Relaxed structures: KLaTi2O6

In KLaTi2O6 at 4 GPa, every Ti atom was replaced by Zr, Sn or Hf. Each began in the structure of KLaTi2O6, and the atoms and the lattice relaxed at 4 GPa within its symmetry.

KLaZr2O6 (Amm2), at 4 GPa, relaxed in PBE (VASP):
{"group": "Amm2", "cell": {"a": 8.32, "b": 5.803, "c": 5.842}, "sites": [["K", "2b", 0.5, 0, 0.0016], ["La", "2a", 0, 0, 0.0383], ["O", "2a", 0, 0, 0.4727], ["O", "2b", 0.5, 0, 0.4935], ["O", "8f", 0.2184, 0.2443, 0.2379], ["Zr", "4c", 0.2533, 0, 0.5011]]}

KLaSn2O6 (Amm2), at 4 GPa, relaxed in PBE (VASP):
{"group": "Amm2", "cell": {"a": 8.199, "b": 5.742, "c": 5.742}, "sites": [["K", "2b", 0.5, 0, 0.996], ["La", "2a", 0, 0, 0.9961], ["O", "2a", 0, 0, 0.4958], ["O", "2b", 0.5, 0, 0.496], ["O", "8f", 0.2168, 0.25, 0.746], ["Sn", "4c", 0.2543, 0, 0.496]]}

KLaHf2O6 (Amm2), at 4 GPa, relaxed in PBE (VASP):
{"group": "Amm2", "cell": {"a": 8.243, "b": 5.764, "c": 5.786}, "sites": [["Hf", "4c", 0.2534, 0, 0.4989], ["K", "2b", 0.5, 0, 0.9984], ["La", "2a", 0, 0, 0.0267], ["O", "2a", 0, 0, 0.4774], ["O", "2b", 0.5, 0, 0.494], ["O", "8f", 0.2199, 0.2471, 0.2414]]}
